Crystal record: Nd2Co3B2C4 (Cmmm)

The starting structure is that of Er2Ni3B6 (Cmmm), with Er replaced by Nd, Ni replaced by Co, and the B on one of its sites replaced by C.

VASP relaxed the atoms and the lattice in PBE, with PBE PAW potentials (B, C, Co, Nd_3), a 520 eV cutoff, Gaussian smearing of 0.1 eV and 5×5×8 k-points along the computed cell's own vectors. The spins are collinear and spin–orbit coupling is left out, so no moment has an orbital part. An atom's moment is the part within a sphere round it, so the atoms' moments needn't add up to the cell's. In a test, a search of spin orders like the one below ended with antiparallel spins for three in four known antiferromagnets, and with parallel ones for seven in eight ferromagnets.

Computing times, on virtual CPUs of a shared Intel Xeon server
Method | k-points | Work | Runs | Total CPU time
PBE (VASP) | 5×5×8 | 1 cell of 11 atoms, relaxed | 7 | 2.9 h
A total includes any relaxation, mostly from another method's geometry, and further runs for band edges, spin states, other properties or references, whose cells and meshes can differ.

The 4f electrons of Nd are frozen in the core, as in Nd³⁺, so no computed moment includes theirs. By Hund's rules the free ion has 3.27 μB, from spin and orbit together, and a crystal's field can lower that. The PBE formation energy is against the pure elements, each relaxed by the same method, and has no fitted corrections. In a test on known compounds, such values lay typically 0.05 eV per atom from measured enthalpies, and over 0.18 in one case of ten. It doesn't show whether the crystal is stable against other compounds.

Net spin moment of the 11-atom cell, without the 4f electrons of Nd: PBE gives 1.28 μB
Formation energy: PBE gives −0.077 eV/atom
Volume: PBE gives 10.29 Å³ per atom

In PBE the state given has parallel spins, and no gap or one of under 0.1 eV. Its spins started with sizes of 2.5 μB on Co. The crystal was first relaxed from a start with parallel spins, and two other patterns of signs were then tried at that geometry. The first state is the one given. The nearest other had antiparallel spins that cancel, and lay 8 meV per atom of Co above it. So small a difference leaves the true order open. The relaxation kept the symmetry of the atoms and their starting spins. Any distortions of under 0.02 Å were then averaged out.

The crystal is orthorhombic, Cmmm (No. 65), with a = 7.683 Å, b = 8.118 Å, c = 3.629 Å. These and the sites are of the conventional cell, and the computed one has 11 atoms.

Element | Site | Position | Spin moment in PBE, without the 4f electrons of Nd (μB)
B | 4h | 0.1259, 0, 1/2 | 0.00
C | 8q | 0.2653, 0.1560, 1/2 | 0.01
Co | 4g | 0.2756, 0, 0 | 0.50
Co | 2c | 0, 1/2, 1/2 | 0.28
Nd | 4i | 0, 0.2267, 0 | −0.01